Tetragonal LiCu2SbS4 from first principles

This crystal was derived from AgCu2SbS4 (I-42m) by replacing Ag by Li.

Method
VASP relaxed the cell in r2SCAN, with PBE PAW potentials (Li_sv, S, Cu, Sb), a 520 eV cutoff, Gaussian smearing of 0.1 eV. That geometry also served for the hybrid HSE06 (VASP). A copy was also relaxed with PBEsol (VASP).

Computing times, on virtual CPUs of a shared Intel Xeon server
Method | k-points | One run
r2SCAN (VASP) | 9×9×9 | not given
r2SCAN (GPAW) | 9×9×9 | 5.2 min on 8 CPUs
PBEsol (VASP) | 9×9×9 | not given
HSE06 (VASP) | 8×8×8 | not given
SCAN0 (VASP) | 3×3×3 | not given
One run is the wall time to compute the 8-atom cell from scratch, at fixed geometry with those k-points, plus any analysis of its bands, orbitals and charges, which differs between methods. HSE06 (VASP) takes its exact exchange from every second k-point along each axis. Semilocal runs correct the energies, forces and stresses of SCAN0 (VASP) for a coarse k-mesh, and a single run's time leaves them out.

Spin-orbit coupling is left out of the properties listed below, though the crystal holds Sb. The formation energy's elemental references include the S8 molecule.

Structure
The crystal is tetragonal (I-42m). Its primitive cell in extended XYZ format, in Å:
8
Lattice="-2.7439 2.7439 5.3334 2.7439 -2.7439 5.3334 2.7439 2.7439 -5.3334" pbc="T T T"
S 1.357 -1.357 3.893
S 1.386 1.386 1.441
S -1.357 1.357 3.893
S 1.357 1.357 6.774
Cu 2.744 0 2.667
Cu 0 2.744 2.667
Li 0 0 0
Sb 0 0 5.333

Li has 4 S at 2.43 Å; Cu has 4 S at 2.30 Å; Sb has 4 S at 2.40 Å.

Stability
At 0 K, the machine-learned potential PET-MAD-S 1.6 finds no imaginary vibration in a supercell of 64 atoms.

Properties
Property | r2SCAN | HSE06 | PBEsol
Band gap (eV) | 0.43 | 1.28 | 0.12
Formation energy (eV/atom) | −0.552 | n/a | −0.454
Volume per atom (Å³) | 20.08 | n/a | 19.71

In r2SCAN the gap is direct; the valence edge is mainly Cu d and S p; the conduction edge is mainly S p and Sb s. SCAN0 typically makes a semiconductor's gap 0.7 eV too wide. The hybrid SCAN0 in the program VASP disagrees on the band gap, giving 2.02 eV.